LaNiGe (P63/mmc)

LaNiGe was derived from YbCuGe (P63mc) by replacing Yb by La, then replacing Cu by Ni.

Structure relaxed by r2SCAN in the program VASP. Also run on that structure: the hybrid HSE06 (VASP). Relaxed separately: PBEsol (VASP) and the machine-learned potential MACE-MPA-0.

Computing times, on virtual CPUs of a shared Intel Xeon server
Method | k-points | One run
r2SCAN (VASP) | 11×11×5 | 1.8 min on 8 CPUs
PBEsol (VASP) | 11×11×5 | 4.1 min on 1 CPU
TM (VASP) | 11×11×5 | 6.8 min on 2 CPUs
HSE06 (VASP) | 10×10×4 | 34 min on 16 CPUs
MACE-MPA-0 | n/a | under 1 s on 1 CPU
One run is the wall time to compute the 6-atom cell from scratch, at fixed geometry with those k-points, plus any analysis of its bands, orbitals and charges, which differs between methods. HSE06 (VASP) takes its exact exchange from every second k-point along each axis.

The properties listed below are for a state with no moment on Ni. HSE06 tends to make a metal's bands too wide and its moments too large, so a GGA is often nearer to measurement. The density of states is a broadened average over interpolated bands, and can be 20% or more from the value at the Fermi level itself.

The crystal is hexagonal (P63/mmc). Its primitive cell in POSCAR format:
LaNiGe
1.0
4.1343 0 0
-2.0671 3.5804 0
0 0 8.5987
Ni Ge La
2 2 2
Direct
0.3333 0.6667 0.2457
0.6667 0.3333 0.7457
0.3333 0.6667 0.7457
0.6667 0.3333 0.2457
0 0 0.9957
0 0 0.4957

At 0 K, MACE-MPA-0 finds no imaginary vibration in a supercell of 24 atoms.

Formation energy (eV/atom): r2SCAN gives −0.767, PBEsol gives −0.725, MACE-MPA-0 gives −0.722
Volume per atom (Å³): r2SCAN gives 21.21, PBEsol gives 20.51, MACE-MPA-0 gives 21.55
Bulk modulus (GPa): MACE-MPA-0 gives 74
Density of states at E_F (states/eV per atom): r2SCAN gives 0.97, HSE06 gives 0.61, PBEsol gives 1.02

It has no band gap in r2SCAN. It has none in HSE06 either. r2SCAN in the program GPAW has no result, as it didn't converge within the allowed steps. rSCAN in the program GPAW has no result, as it didn't converge within the allowed steps.

A sample of this composition has been made, with a cell that fits I41md (Pöttgen et al., 2020).